Orthorhombic Ca3AlNSb2 from first principles

This crystal was modelled from Ca3InNSb2 (Immm) by replacing In by Al.

Method
Structure relaxed by r2SCAN in the program VASP. Relaxed separately: PBEsol (VASP), the machine-learned potential MACE-MPA-0 and MS1 (VASP).

Computing times, on virtual CPUs of a shared Intel Xeon server
Method | k-points | One run
r2SCAN (VASP) | 8×8×8 | 2.7 min on 6 CPUs
PBEsol (VASP) | 8×8×8 | 3.2 min on 2 CPUs
revTPSS (VASP) | 8×8×8 | 6.2 min on 2 CPUs
MS1 (VASP) | 8×8×8 | 2.8 min on 8 CPUs
HSE06 (VASP) | 8×8×8 | 60 min on 16 CPUs
M06-SX (VASP) | 4×4×4 | 12 min on 16 CPUs
MACE-MPA-0 | n/a | under 1 s on 1 CPU
One run is the wall time to compute the 7-atom cell from scratch, at fixed geometry with those k-points, plus any analysis of its bands, orbitals and charges, which differs between methods. HSE06 (VASP) takes its exact exchange from every second k-point along each axis.

MS1 is a meta-GGA “made simple”, with one fitted parameter. The density of states is a broadened average over interpolated bands, and can be 20% or more from the value at the Fermi level itself.

Structure
The crystal is orthorhombic (Immm). Its primitive cell in JSON:
{"lattice_angstrom": [[-4.1848, 0.0, 0.0], [0.0, 4.7838, 0.0], [2.0924, -2.3919, -8.0843]], "species": ["N", "Ca", "Ca", "Ca", "Al", "Sb", "Sb"], "fractional": [[0.0, 0.5, 0.0], [0.0, 0.0, 0.0], [0.1581, 0.6581, 0.3163], [0.8419, 0.3419, 0.6837], [0.5, 0.5, 0.0], [0.3596, 0.8596, 0.7191], [0.6404, 0.1404, 0.2809]]}

Stability
At 0 K, MACE-MPA-0 finds it unstable, with imaginary vibration at the zone centre (down to 60i cm⁻¹).

Properties
Property | r2SCAN | PBEsol | MACE-MPA-0 | MS1
Formation energy (eV/atom) | −1.022 | −0.929 | −0.894 | −0.851
Volume per atom (Å³) | 23.12 | 22.45 | 23.28 | 23.50
Bulk modulus (GPa) | n/a | n/a | 54 | n/a
Density of states at E_F (states/eV per atom) | 0.10 | 0.12 | n/a | 0.12

It has no band gap in r2SCAN, and the states at the Fermi level are mainly Sb p and Al s. It has none in HSE06 either.